Relaxed structures: Hf2PSe2

Sheets with different numbers of (0001) layers were taken from layered Hf2PSe2, stacked as in the bulk. Indices refer to the conventional cell of the ordered crystal (R-3m). Each sheet stands free in vacuum, and its atoms and in-plane lattice relaxed.

Hf2PSe2 (R-3m), relaxed in rVV10 (our DFT code):
{"group": "R-3m", "cell": {"a": 3.743, "c": 27.764}, "sites": [["Hf", "6c", 0, 0, 0.3878], ["P", "3a", 0, 0, 0], ["Se", "6c", 0, 0, 0.2204]]}

Hf2PSe2 (R-3m), relaxed in LDA (SIESTA):
{"group": "R-3m", "cell": {"a": 3.643, "c": 26.989}, "sites": [["Hf", "6c", 0, 0, 0.3879], ["P", "3a", 0, 0, 0], ["Se", "6c", 0, 0, 0.2191]]}

A sheet of Hf2PSe2 (R-3m), 1 layer, relaxed in r2SCAN+D3(BJ) (our DFT code):
5
Lattice="3.6983 0 0 -1.8492 3.2028 0 0 0 19.2719" pbc="T T F"
Se 1.849 1.068 6.541
Hf 0 2.135 8.131
P 0 0 9.636
Hf 1.849 1.068 11.141
Se 0 2.135 12.731

A sheet of Hf2PSe2 (R-3m), 1 layer, relaxed in rVV10 (our DFT code):
5
Lattice="3.7414 0 0 -1.8707 3.2402 0 0 0 19.2719" pbc="T T F"
Se 1.871 1.08 6.497
Hf 0 2.16 8.12
P 0 0 9.636
Hf 1.871 1.08 11.152
Se 0 2.16 12.775

A sheet of Hf2PSe2 (R-3m), 1 layer, relaxed in LDA (SIESTA):
5
Lattice="3.6435 0 0 -1.8217 3.1553 0 0 0 19.2719" pbc="T T F"
Se 1.822 1.052 6.556
Hf 0 2.104 8.163
P 0 0 9.636
Hf 1.822 1.052 11.109
Se 0 2.104 12.716

A sheet of Hf2PSe2 (R-3m), 2 layers, relaxed in r2SCAN+D3(BJ) (our DFT code):
10
Lattice="3.6961 0 0 -1.848 3.2009 0 0 0 28.5116" pbc="T T F"
Se 1.848 1.067 6.547
Hf 0 2.134 8.138
P 0 0 9.643
Hf 1.848 1.067 11.146
Se 0 2.134 12.735
Se 0 0 15.776
Hf 1.848 1.067 17.366
P 0 2.134 18.869
Hf 0 0 20.374
Se 1.848 1.067 21.965

A sheet of Hf2PSe2 (R-3m), 2 layers, relaxed in rVV10 (our DFT code):
10
Lattice="3.7412 0 0 -1.8706 3.24 0 0 0 28.5116" pbc="T T F"
Se 1.871 1.08 6.486
Hf 0 2.16 8.108
P 0 0 9.624
Hf 1.871 1.08 11.139
Se 0 2.16 12.763
Se 0 0 15.749
Hf 1.871 1.08 17.372
P 0 2.16 18.887
Hf 0 0 20.403
Se 1.871 1.08 22.026

A sheet of Hf2PSe2 (R-3m), 2 layers, relaxed in LDA (SIESTA):
10
Lattice="3.6426 0 0 -1.8213 3.1546 0 0 0 28.5116" pbc="T T F"
Se 1.821 1.052 6.68
Hf 0 2.103 8.287
P 0 0 9.76
Hf 1.821 1.052 11.232
Se 0 2.103 12.844
Se 0 0 15.668
Hf 1.821 1.052 17.279
P 0 2.103 18.752
Hf 0 0 20.225
Se 1.821 1.052 21.832

A sheet of Hf2PSe2 (R-3m), 3 layers, relaxed in r2SCAN+D3(BJ) (our DFT code):
15
Lattice="3.6954 0 0 -1.8477 3.2003 0 0 0 37.7514" pbc="T T F"
Se 1.848 1.067 6.546
Hf 0 2.134 8.138
P 0 0 9.642
Hf 1.848 1.067 11.146
Se 0 2.134 12.736
Se 0 0 15.783
Hf 1.848 1.067 17.373
P 0 2.134 18.876
Hf 0 0 20.378
Se 1.848 1.067 21.968
Se 0 2.134 25.016
Hf 0 0 26.605
P 1.848 1.067 28.109
Hf 0 2.134 29.614
Se 0 0 31.205

A sheet of Hf2PSe2 (R-3m), 3 layers, relaxed in rVV10 (our DFT code):
15
Lattice="3.7414 0 0 -1.8707 3.2401 0 0 0 37.7514" pbc="T T F"
Se 1.871 1.08 6.477
Hf 0 2.16 8.099
P 0 0 9.615
Hf 1.871 1.08 11.13
Se 0 2.16 12.754
Se 0 0 15.738
Hf 1.871 1.08 17.362
P 0 2.16 18.876
Hf 0 0 20.39
Se 1.871 1.08 22.014
Se 0 2.16 24.998
Hf 0 0 26.621
P 1.871 1.08 28.136
Hf 0 2.16 29.652
Se 0 0 31.275

A sheet of Hf2PSe2 (R-3m), 3 layers, relaxed in LDA (SIESTA):
15
Lattice="3.6422 0 0 -1.8211 3.1542 0 0 0 37.7514" pbc="T T F"
Se 1.821 1.051 6.799
Hf 0 2.103 8.407
P 0 0 9.88
Hf 1.821 1.051 11.353
Se 0 2.103 12.965
Se 0 0 15.792
Hf 1.821 1.051 17.403
P 0 2.103 18.876
Hf 0 0 20.348
Se 1.821 1.051 21.959
Se 0 2.103 24.787
Hf 0 0 26.398
P 1.821 1.051 27.871
Hf 0 2.103 29.345
Se 0 0 30.952
